Computed properties of NaLi2P (R3m)

The starting structure is a calculated one from the Alexandria database (agm005119682).

Structure relaxed by r2SCAN in the program VASP. Relaxed separately: the hybrid HSE06 (VASP).

Computing times, on virtual CPUs of a shared Intel Xeon server
Method | k-points | One run
r2SCAN (VASP) | 8×8×8 | not given
TASK (GPAW) | 8×8×8 | 2.5 min on 2 CPUs
mBJ+SOC (VASP) | 8×8×8 | not given
M11 (VASP) | 5×5×5 | not given
HSE06 (VASP) | 4×4×4 | not given
RPA@r2SCAN (VASP) | n/a | not given
One run is the wall time to compute the 4-atom cell from scratch, at fixed geometry with those k-points, plus any analysis of its bands, orbitals and charges, which differs between methods. Semilocal runs correct the energies, forces and stresses of HSE06 (VASP) for a coarse k-mesh, and a single run's time leaves them out. The RPA's time for a cell covers about twenty starts of its program, on the primitive cell and several k-meshes, which count as one run.

The formation energy's elemental references include orthorhombic P. A mobility here is the drift mobility that phonons alone allow, with no impurities, defects or alloy disorder; a Hall mobility can be 0.6 to 2 times that. It is from the Boltzmann equation at the r2SCAN geometry, with bands fitted to a separate HSE06 run and spin–orbit coupling added. The phonons and couplings are PBEsol's, as the program for them takes no meta-GGA. The phonons are adjusted to match the speeds of sound and zone-centre vibrations of r2SCAN (VASP), and PBEsol's permittivity is lowered by a rule tuned to measured ones. In tests with r2SCAN the mobility was 0.7 to 1.2 times the highest measured one for the purest crystals (Si, Ge, GaAs and InP). Across 33 crystals this ratio was typically 1.3, as it was with PBEsol, and between 0.8 and 5 in four cases out of five. A change of under about 10% can be numerical. The HSE06 k-mesh is coarse, which can put its gap about 0.05 eV off.

The crystal is trigonal (R3m). Its primitive cell in POSCAR format:
NaLi2P
1.0
4.2589 0 0
-2.1294 -3.6883 0
0 2.4589 -4.9052
Li Na P
2 1 1
Direct
0.1838 0.3675 0.5513
0.4691 0.9383 0.4074
0.0009 0.0017 0.0026
0.8041 0.6082 0.4124

Property | Method and value
Band gap (eV) | r2SCAN gives 1.02, HSE06 gives 1.23
Formation energy (eV/atom) | r2SCAN gives −0.647, HSE06 gives −0.592
Volume per atom (Å³) | r2SCAN gives 19.26, HSE06 gives 19.33
Electron mobility at 300 K (mean over directions), in cm²/(V s) | r2SCAN gives 175

In r2SCAN the gap is direct; the valence edge is mainly P p; the conduction edge is mainly P s and Na s. M11 typically makes a semiconductor's gap 4.2 eV too wide. The hybrid M11 in the program VASP disagrees on the band gap, giving 5.07 eV. TASK in the program GPAW disagrees on the band gap, giving 2.09 eV.

At 0 K, r2SCAN finds no imaginary vibration at the zone centre. The RPA's numerical error is about 5 meV per atom in a crystal with a clear gap and 15 in one without, or at times three times that, so it doesn't resolve smaller differences. In RPA@r2SCAN (VASP), at the r2SCAN geometry, this crystal's formation energy from the elements is −0.656 eV/atom.